Crystal record: CaZnAl (Imma)

CaZnAl was derived from LaZnAl (Imma) by replacing La by Ca.

Structure relaxed by r2SCAN in our DFT code. Relaxed separately: PBEsol (our DFT code).

Computing times, on virtual CPUs of a shared AMD EPYC server
Method | k-points | One run
r2SCAN (our DFT code) | 9×9×9 | 54 s on 1 CPU
PBEsol (our DFT code) | 9×9×9 | 20 s on 1 CPU
SCAN+rVV10 (VASP) | 9×9×9 | not given
r2SCAN+SOC (our DFT code) | 9×9×9 | 54 s on 2 CPUs
HSE06 (our DFT code) | 7×7×7 | 49 s on 4 CPUs
One run is the wall time to compute the 6-atom cell from scratch, at fixed geometry with those k-points, plus any analysis of its bands, orbitals and charges, which differs between methods.

The plasma energy is the unscreened one, from the bands' slopes on the Fermi surface, which was sampled on a fine grid of its own, and not on the k-mesh. It is not the plasmon's energy, which is shifted by transitions between bands. Among metals that have been measured, Drude fits to optical data mostly come within 10% of such values for simple and noble metals. They are up to about 40% lower for transition metals and their compounds, and lower still for strongly correlated ones. The mean over directions is a root mean square. The resistivity is only the part that phonons cause in a perfect, ordered crystal, by the Boltzmann equation with harmonic phonons and no thermal expansion. In tests, half of 74 compounds measured 1.1 to 2 times r2SCAN's value, or 1.2 to 2.1 times PBEsol's, in part from their defects. A quarter measured more, carbides often several times as much, and a few about a third less than was computed. The mean over directions is the inverse of the mean conductivity, and is near a polycrystal's value.

The crystal is orthorhombic (Imma). Its primitive cell in JSON:
{"lattice_angstrom": [[-2.7972, 2.7795, 3.9021], [2.7972, -2.7795, 3.9021], [2.7972, 2.7795, -3.9021]], "species": ["Al", "Al", "Zn", "Zn", "Ca", "Ca"], "fractional": [[0.5, 0.0, 0.5], [0.0, 0.0, 0.0], [0.0, 0.5, 0.0], [0.0, 0.0, 0.5], [0.3749, 0.6249, 0.75], [0.6251, 0.3751, 0.25]]}

At 0 K, r2SCAN finds no imaginary vibration in a supercell of 48 atoms.

Property | r2SCAN | PBEsol
Formation energy (eV/atom) | −0.328 | −0.308
Volume per atom (Å³) | 20.23 | 19.83
Resistivity from phonons at 300 K (mean over directions), in μΩ cm | 15.5 | 15.2
Drude plasma energy (mean over directions), in eV | 5.28 | 5.30

It has no band gap in r2SCAN. It has none in HSE06 either.